Relaxed structures: HfZr3NbN5

In HfZr3NbN5, one N atom in 15 (site 5 of 5) was replaced by C or O. All runs used one cell of 30 atoms, in which the atoms and the lattice relaxed.

HfZr3NbN5 (Cm), relaxed in r2SCAN:
{"group": "Cm", "cell": {"a": 5.567, "b": 3.212, "c": 13.201, "beta": 98.15}, "sites": [["Hf", "2a", 0.0997, 0, 0.2991], ["N", "2a", 0.1015, 0.5, 0.8046], ["N", "2a", 0.2012, 0, 0.6039], ["N", "2a", 0.2984, 0.5, 0.395], ["N", "2a", 0.4001, 0, 0.2002], ["N", "2a", 0.4988, 0.5, 0.9965], ["Nb", "2a", 0.3004, 0, 0.9012], ["Zr", "2a", 0.0002, 0.5, 0.5006], ["Zr", "2a", 0.1982, 0.5, 0.0944], ["Zr", "2a", 0.4015, 0.5, 0.7046]]}

HfZr3NbN5 (Cm), relaxed in PBEsol:
{"group": "Cm", "cell": {"a": 5.527, "b": 3.189, "c": 13.109, "beta": 98.15}, "sites": [["Hf", "2a", 0.4004, 0.5, 0.7011], ["N", "2a", 0.0014, 0, 0.0043], ["N", "2a", 0.1001, 0.5, 0.8004], ["N", "2a", 0.2013, 0, 0.604], ["N", "2a", 0.2989, 0.5, 0.3965], ["N", "2a", 0.3983, 0, 0.1948], ["Nb", "2a", 0.1997, 0.5, 0.0992], ["Zr", "2a", 0.0985, 0, 0.2954], ["Zr", "2a", 0.3017, 0, 0.9051], ["Zr", "2a", 0.4997, 0, 0.4992]]}

HfZr3NbN5 (Cm), relaxed in HISS:
{"group": "Cm", "cell": {"a": 5.53, "b": 3.19, "c": 13.112, "beta": 98.15}, "sites": [["Hf", "2a", 0.0999, 0, 0.2993], ["N", "2a", 0.1012, 0.5, 0.804], ["N", "2a", 0.2015, 0, 0.6046], ["N", "2a", 0.2985, 0.5, 0.3955], ["N", "2a", 0.3997, 0, 0.1991], ["N", "2a", 0.499, 0.5, 0.9969], ["Nb", "2a", 0.3005, 0, 0.9012], ["Zr", "2a", 0.0002, 0.5, 0.5007], ["Zr", "2a", 0.1977, 0.5, 0.0934], ["Zr", "2a", 0.4017, 0.5, 0.7052]]}

HfZr3NbN5 (Cm), relaxed in HSE06:
{"group": "Cm", "cell": {"a": 5.54, "b": 3.196, "c": 13.138, "beta": 98.16}, "sites": [["Hf", "2a", 0.4003, 0.5, 0.7009], ["N", "2a", 0.0012, 0, 0.0036], ["N", "2a", 0.1003, 0.5, 0.8009], ["N", "2a", 0.2014, 0, 0.6042], ["N", "2a", 0.2986, 0.5, 0.3956], ["N", "2a", 0.3986, 0, 0.1955], ["Nb", "2a", 0.1996, 0.5, 0.0989], ["Zr", "2a", 0.0983, 0, 0.2949], ["Zr", "2a", 0.3021, 0, 0.9064], ["Zr", "2a", 0.4997, 0, 0.4991]]}

C substituting for N (site 5 of 5) in HfZr3NbN5 (Cm), 1 in 15, relaxed in r2SCAN:
30
Lattice="4.8306 2.789 0.0017 4.8297 -2.7873 0.0008 -1.6136 -0.9316 -13.088" pbc="T T T"
N 1.606 -0.987 -13.042
N -1.565 -0.904 -13.042
N 4.778 -0.903 -13.041
Nb 6.436 -0.115 -11.802
Nb 0.1 0.057 -11.806
Nb 3.117 0.055 -11.803
N 3.218 -1.861 -10.555
N 4.827 0.93 -10.554
C 1.609 0.929 -10.489
Zr 1.607 -0.913 -9.226
Zr 4.842 -0.939 -9.225
Zr 3.201 1.848 -9.219
N -0.009 -0.005 -7.882
N 3.226 -0.006 -7.881
N 6.437 0.01 -7.88
Zr 3.218 -1.859 -6.544
Zr 1.609 0.929 -6.537
Zr 4.829 0.929 -6.543
N 1.609 -0.935 -5.165
N 4.825 -0.927 -5.164
N 3.223 1.861 -5.171
Hf -0.004 -0.003 -3.91
Hf 3.217 0.007 -3.91
Hf 6.444 -0.005 -3.909
N 3.219 -1.848 -2.63
N 1.6 0.924 -2.628
N 4.839 0.924 -2.629
Zr 1.61 -0.93 -1.247
Zr 4.829 -0.928 -1.246
Zr 3.221 1.859 -1.237

C substituting for N (site 5 of 5) in HfZr3NbN5 (Cm), 1 in 15, relaxed in PBEsol:
30
Lattice="4.7927 2.7671 0.0024 4.7926 -2.767 0.0012 -1.6025 -0.9252 -13.0012" pbc="T T T"
N -1.586 -0.916 -12.952
N 1.592 -0.944 -12.952
N 4.771 -0.916 -12.951
Nb 6.384 -0.057 -11.711
Nb 0.047 0.027 -11.713
Nb 3.143 0.023 -11.712
N 3.192 -1.848 -10.483
C 1.594 0.921 -10.457
N 4.788 0.921 -10.482
Zr 1.594 -0.915 -9.16
Zr 4.797 -0.929 -9.159
Zr 3.183 1.837 -9.158
N -0.005 -0.003 -7.828
N 3.194 -0.003 -7.826
N 6.387 0 -7.825
Zr 3.193 -1.847 -6.503
Zr 1.596 0.921 -6.496
Zr 4.789 0.922 -6.501
N 1.596 -0.927 -5.146
N 4.788 -0.921 -5.144
N 3.196 1.845 -5.147
Hf -0.003 -0.002 -3.883
Hf 3.193 0.003 -3.882
Hf 6.392 -0.003 -3.881
N 3.194 -1.84 -2.6
N 1.592 0.919 -2.6
N 4.797 0.919 -2.599
Zr 1.597 -0.923 -1.241
Zr 4.792 -0.922 -1.24
Zr 3.194 1.844 -1.239

C substituting for N (site 5 of 5) in HfZr3NbN5 (Cm), 1 in 15, relaxed in HISS:
30
Lattice="4.8035 2.7733 0.0023 4.8013 -2.7696 0.0012 -1.6059 -0.9272 -12.9938" pbc="T T T"
N 1.593 -1 -12.947
N -1.541 -0.89 -12.943
N 4.731 -0.89 -12.946
Nb 6.395 -0.135 -11.721
Nb 0.118 0.068 -11.721
Nb 3.078 0.063 -11.722
N 3.199 -1.851 -10.476
N 4.798 0.926 -10.475
C 1.601 0.924 -10.4
Zr 1.597 -0.903 -9.171
Zr 4.818 -0.936 -9.169
Zr 3.178 1.835 -9.16
N -0.013 -0.008 -7.833
N 3.211 -0.009 -7.831
N 6.399 0.015 -7.83
Zr 3.2 -1.843 -6.498
Zr 1.595 0.921 -6.489
Zr 4.806 0.923 -6.497
N 1.599 -0.931 -5.134
N 4.795 -0.919 -5.133
N 3.206 1.851 -5.145
Hf -0.004 -0.002 -3.883
Hf 3.197 0.007 -3.882
Hf 6.406 -0.005 -3.88
N 3.2 -1.83 -2.602
N 1.585 0.915 -2.6
N 4.817 0.917 -2.601
Zr 1.6 -0.924 -1.224
Zr 4.801 -0.922 -1.222
Zr 3.204 1.85 -1.217

C substituting for N (site 5 of 5) in HfZr3NbN5 (Cm), 1 in 15, relaxed in HSE06:
30
Lattice="4.809 2.7765 0.0023 4.8076 -2.774 0.0012 -1.6077 -0.9282 -13.0247" pbc="T T T"
N 1.596 -0.989 -12.973
N -1.554 -0.897 -12.971
N 4.749 -0.897 -12.972
Nb 6.403 -0.119 -11.744
Nb 0.105 0.06 -11.748
Nb 3.097 0.054 -11.746
N 3.203 -1.854 -10.504
N 4.803 0.927 -10.503
C 1.601 0.925 -10.437
Zr 1.598 -0.906 -9.187
Zr 4.822 -0.937 -9.186
Zr 3.183 1.838 -9.177
N -0.011 -0.006 -7.85
N 3.212 -0.008 -7.848
N 6.407 0.011 -7.847
Zr 3.204 -1.848 -6.517
Zr 1.598 0.923 -6.507
Zr 4.809 0.924 -6.516
N 1.601 -0.932 -5.15
N 3.209 1.853 -5.159
N 4.801 -0.922 -5.149
Hf -0.005 -0.003 -3.891
Hf 3.201 0.007 -3.89
Hf 6.414 -0.005 -3.889
N 3.204 -1.835 -2.606
N 1.59 0.918 -2.604
N 4.82 0.919 -2.605
Zr 1.603 -0.927 -1.23
Zr 4.806 -0.922 -1.229
Zr 3.207 1.852 -1.225

O substituting for N (site 5 of 5) in HfZr3NbN5 (Cm), 1 in 15, relaxed in r2SCAN:
30
Lattice="4.8289 2.788 0.0004 4.828 -2.7863 0.0002 -1.6105 -0.9298 -13.0723" pbc="T T T"
N 4.912 -0.978 -12.998
N 1.608 -0.832 -12.998
N 3.134 1.81 -13.005
Nb -0.147 -0.085 -11.844
Nb 3.364 -0.079 -11.846
Nb 6.441 0.166 -11.846
N 3.217 -1.854 -10.5
O 1.608 0.929 -10.519
N 4.831 0.927 -10.5
Zr 1.608 -0.981 -9.17
Zr 4.783 -0.903 -9.17
Zr 3.264 1.884 -9.168
N 0.012 0.007 -7.898
N 3.206 0.007 -7.899
N 6.437 -0.013 -7.899
Zr 1.607 0.928 -6.565
Zr 3.218 -1.856 -6.548
Zr 4.83 0.929 -6.548
N 1.609 -0.924 -5.154
N 4.832 -0.931 -5.154
N 3.214 1.856 -5.153
Hf 0.004 0.002 -3.906
Hf 3.219 -0.005 -3.907
Hf 6.433 0.004 -3.907
N 3.218 -1.867 -2.63
N 1.618 0.934 -2.63
N 4.82 0.934 -2.63
Zr 1.61 -0.93 -1.235
Zr 4.827 -0.927 -1.235
Zr 3.217 1.857 -1.224

O substituting for N (site 5 of 5) in HfZr3NbN5 (Cm), 1 in 15, relaxed in PBEsol:
30
Lattice="4.7943 2.768 0.0004 4.7926 -2.765 0.0002 -1.5989 -0.9232 -12.9774" pbc="T T T"
N 4.863 -0.962 -12.897
N 1.596 -0.841 -12.897
N 3.125 1.804 -12.902
Nb -0.132 -0.076 -11.743
Nb 3.324 -0.071 -11.742
Nb 6.394 0.149 -11.742
O 1.595 0.921 -10.472
N 3.194 -1.841 -10.43
N 4.796 0.922 -10.429
Zr 1.597 -0.966 -9.109
Zr 4.754 -0.899 -9.109
Zr 3.234 1.867 -9.108
N 0.009 0.005 -7.836
N 3.185 0.006 -7.836
N 6.391 -0.01 -7.836
Zr 3.195 -1.842 -6.502
Zr 1.596 0.922 -6.513
Zr 4.795 0.923 -6.502
N 1.597 -0.918 -5.133
N 4.796 -0.923 -5.133
N 3.192 1.843 -5.131
Hf 0.003 0.002 -3.876
Hf 3.196 -0.004 -3.876
Hf 6.387 0.005 -3.876
N 3.195 -1.851 -2.599
N 1.605 0.927 -2.599
N 4.787 0.927 -2.599
Zr 1.598 -0.923 -1.233
Zr 4.792 -0.92 -1.233
Zr 3.195 1.845 -1.223

O substituting for N (site 5 of 5) in HfZr3NbN5 (Cm), 1 in 15, relaxed in HISS:
30
Lattice="4.7979 2.7701 0.0003 4.7972 -2.7688 0.0001 -1.5999 -0.9237 -12.9822" pbc="T T T"
N 4.885 -0.975 -12.916
N 1.598 -0.821 -12.916
N 3.111 1.796 -12.925
Nb -0.14 -0.081 -11.755
Nb 3.337 -0.074 -11.761
Nb 6.402 0.158 -11.761
N 3.196 -1.842 -10.424
O 1.599 0.923 -10.445
N 4.8 0.92 -10.424
Zr 1.598 -0.976 -9.116
Zr 4.751 -0.897 -9.115
Zr 3.244 1.873 -9.112
N 0.012 0.007 -7.855
N 3.186 0.006 -7.856
N 6.396 -0.013 -7.855
Zr 3.198 -1.844 -6.506
Zr 1.596 0.922 -6.522
Zr 4.799 0.922 -6.506
N 1.599 -0.919 -5.124
N 4.801 -0.925 -5.124
N 3.194 1.844 -5.122
Hf 0.004 0.002 -3.882
Hf 3.199 -0.007 -3.882
Hf 6.391 0.005 -3.882
N 3.198 -1.855 -2.599
N 1.607 0.928 -2.599
N 4.789 0.928 -2.598
Zr 1.6 -0.925 -1.205
Zr 4.796 -0.921 -1.205
Zr 3.196 1.845 -1.209

O substituting for N (site 5 of 5) in HfZr3NbN5 (Cm), 1 in 15, relaxed in HSE06:
30
Lattice="4.8063 2.7749 0.0003 4.8054 -2.7734 0.0001 -1.6027 -0.9253 -13.0124" pbc="T T T"
N 4.89 -0.974 -12.936
N 1.601 -0.827 -12.936
N 3.12 1.801 -12.944
Nb -0.145 -0.084 -11.783
Nb 3.348 -0.078 -11.787
Nb 6.412 0.165 -11.787
N 3.202 -1.845 -10.453
O 1.601 0.925 -10.473
N 4.809 0.922 -10.453
Zr 1.601 -0.978 -9.134
Zr 4.759 -0.898 -9.134
Zr 3.25 1.876 -9.131
N 0.012 0.007 -7.869
N 3.191 0.007 -7.87
N 6.407 -0.013 -7.87
Zr 3.203 -1.847 -6.523
Zr 1.599 0.923 -6.541
Zr 4.808 0.924 -6.522
N 1.602 -0.92 -5.14
N 4.81 -0.927 -5.14
N 3.199 1.847 -5.139
Hf 0.004 0.002 -3.889
Hf 3.204 -0.006 -3.889
Hf 6.403 0.004 -3.889
N 3.203 -1.86 -2.606
N 1.612 0.931 -2.606
N 4.796 0.93 -2.606
Zr 1.603 -0.926 -1.22
Zr 4.805 -0.923 -1.22
Zr 3.201 1.848 -1.208
